Crystal record: Ge3SnTi2O9 (P4/mmm)

This crystal was built from Pb3ZrTi2O9 (P4/mmm; itself made from PbTiO3 by substitution) by replacing Zr by Sn, then replacing Pb by Ge.

How was it computed?
Our DFT code relaxed the cell in PBE, with our DFT code's soft PAW datasets, plane waves to 420 eV, Gaussian smearing of 0.02 eV. That geometry also served for LAK (VASP). A copy was also relaxed with the machine-learned potential MACE-MPA-0.

Computing times, on virtual CPUs of a shared Intel Xeon (Granite Rapids) server
Method | k-points | One run
PBE (our DFT code) | 7×7×3 | 24 s on 1 CPU
LAK (VASP) | 7×7×3 | not given
MACE-MPA-0 | n/a | under 1 s on 1 CPU
One run is the wall time to compute the 15-atom cell from scratch, at fixed geometry with those k-points, plus any analysis of its bands, orbitals and charges, which differs between methods.

A machine-learned potential finds that this structure, once disturbed, distorts and gains at least 262 meV per atom.

What does the calculation predict?
Property | PBE | MACE-MPA-0 | LAK
Band gap (eV) | 1.40 | n/a | 1.81
Formation energy (eV/atom) | −1.629 | −1.758 | n/a
Volume per atom (Å³) | 12.25 | 12.27 | n/a
Harmonic-mean electron mass (m_e) | 0.297 | n/a | 0.322
Harmonic-mean hole mass (m_e) | 1.37 | n/a | 1.37

In PBE the gap is indirect; the valence edge is mainly O p; the conduction edge is mainly Ge p.

What is known of its stability?
At 0 K, PBE finds it unstable, with imaginary vibration at the zone centre (down to 240i cm⁻¹).

Where are the atoms?
The crystal is tetragonal (P4/mmm). Its primitive cell in extended XYZ format, in Å:
15
Lattice="3.9509 0 0 0 3.9509 0 0 0 11.7741" pbc="T T T"
O 1.975 0 0
O 1.975 1.975 9.705
O 0 1.975 0
O 1.975 0 3.974
O 1.975 1.975 2.069
O 0 1.975 3.974
O 1.975 0 7.8
O 1.975 1.975 5.887
O 0 1.975 7.8
Ti 1.975 1.975 3.958
Ti 1.975 1.975 7.816
Sn 1.975 1.975 0
Ge 0 0 9.63
Ge 0 0 2.144
Ge 0 0 5.887